Relaxed structures: GaP

In GaP, one Ga atom in 16 was replaced by As or Se. All runs used one cell of 32 atoms, in which the atoms and the lattice relaxed.

GaP (F-43m), relaxed in r2SCAN+D3(BJ):
{"group": "F-43m", "cell": {"a": 5.427}, "sites": [["Ga", "4a", 0, 0, 0], ["P", "4d", 0.25, 0.25, 0.75]]}

As substituting for Ga in GaP (F-43m), 1 in 16, relaxed in r2SCAN:
{"group": "I-43m", "cell": {"a": 10.955}, "sites": [["As", "2a", 0, 0, 0], ["Ga", "6b", 0, 0, 0.5], ["Ga", "24g", 0.0005, 0.2518, 0.2518], ["P", "8c", 0.1326, 0.1326, 0.8674], ["P", "24g", 0.1242, 0.1242, 0.375]]}

As substituting for Ga in GaP (F-43m), 1 in 16, relaxed in PBEsol:
{"group": "I-43m", "cell": {"a": 10.926}, "sites": [["As", "2a", 0, 0, 0], ["Ga", "6b", 0, 0, 0.5], ["Ga", "24g", 0.0006, 0.2518, 0.2518], ["P", "8c", 0.1323, 0.1323, 0.8677], ["P", "24g", 0.1243, 0.1243, 0.3751]]}

As substituting for Ga in GaP (F-43m), 1 in 16, relaxed in r2SCAN+D3(BJ):
{"group": "I-43m", "cell": {"a": 10.904}, "sites": [["As", "2a", 0, 0, 0], ["Ga", "6b", 0, 0, 0.5], ["Ga", "24g", 0.0005, 0.2518, 0.2518], ["P", "8c", 0.1326, 0.1326, 0.8674], ["P", "24g", 0.1242, 0.1242, 0.375]]}

As substituting for Ga in GaP (F-43m), 1 in 16, relaxed in HSE06:
{"group": "I-43m", "cell": {"a": 10.98}, "sites": [["As", "2a", 0, 0, 0], ["Ga", "6b", 0, 0, 0.5], ["Ga", "24g", 0.0004, 0.2518, 0.2518], ["P", "8c", 0.1321, 0.1321, 0.8679], ["P", "24g", 0.1242, 0.1242, 0.375]]}

Se substituting for Ga in GaP (F-43m), 1 in 16, spin-polarized, relaxed in r2SCAN:
{"group": "R3m", "cell": {"a": 15.524, "c": 9.484}, "sites": [["Ga", "9b", 0.0008, 0.5004, 0.0006], ["Ga", "9b", 0.0831, 0.1661, 0.6643], ["Ga", "9b", 0.1693, 0.0847, 0.3364], ["Ga", "18c", 0.0007, 0.2533, 0.9971], ["P", "3a", 0, 0, 0.7377], ["P", "9b", 0.0017, 0.5009, 0.7517], ["P", "9b", 0.0832, 0.1664, 0.4145], ["P", "9b", 0.1829, 0.0915, 0.089], ["P", "18c", 0.0845, 0.4169, 0.4146], ["Se", "3a", 0, 0, 0.0477]]}

Se substituting for Ga in GaP (F-43m), 1 in 16, spin-polarized, relaxed in PBEsol:
{"group": "R3m", "cell": {"a": 15.469, "c": 9.467}, "sites": [["Ga", "9b", 0.0007, 0.5004, 0.0007], ["Ga", "9b", 0.0827, 0.1653, 0.6642], ["Ga", "9b", 0.1689, 0.0844, 0.3366], ["Ga", "18c", 0.001, 0.2533, 0.9966], ["P", "3a", 0, 0, 0.7418], ["P", "9b", 0.0015, 0.5008, 0.7517], ["P", "9b", 0.0832, 0.1664, 0.4147], ["P", "9b", 0.1824, 0.0912, 0.0893], ["P", "18c", 0.0844, 0.4172, 0.4143], ["Se", "3a", 0, 0, 0.0463]]}

Se substituting for Ga in GaP (F-43m), 1 in 16, spin-polarized, relaxed in r2SCAN+D3(BJ):
{"group": "R3m", "cell": {"a": 15.456, "c": 9.435}, "sites": [["Ga", "9b", 0.0009, 0.5005, 0.0008], ["Ga", "9b", 0.083, 0.1659, 0.6646], ["Ga", "9b", 0.1693, 0.0847, 0.3362], ["Ga", "18c", 0.0008, 0.2534, 0.9968], ["P", "3a", 0, 0, 0.7399], ["P", "9b", 0.0018, 0.5009, 0.7517], ["P", "9b", 0.0831, 0.1662, 0.4146], ["P", "9b", 0.1832, 0.0916, 0.0887], ["P", "18c", 0.0845, 0.4169, 0.4144], ["Se", "3a", 0, 0, 0.0484]]}

Se substituting for Ga in GaP (F-43m), 1 in 16, spin-polarized, relaxed in HSE06:
{"group": "R3m", "cell": {"a": 15.558, "c": 9.505}, "sites": [["Ga", "9b", 0.0008, 0.5004, 0.0006], ["Ga", "9b", 0.0832, 0.1663, 0.6644], ["Ga", "9b", 0.1691, 0.0846, 0.3362], ["Ga", "18c", 0.0007, 0.2532, 0.9972], ["P", "3a", 0, 0, 0.7383], ["P", "9b", 0.0016, 0.5008, 0.7516], ["P", "9b", 0.0832, 0.1664, 0.4146], ["P", "9b", 0.1818, 0.0909, 0.0886], ["P", "18c", 0.0844, 0.4169, 0.4147], ["Se", "3a", 0, 0, 0.0472]]}
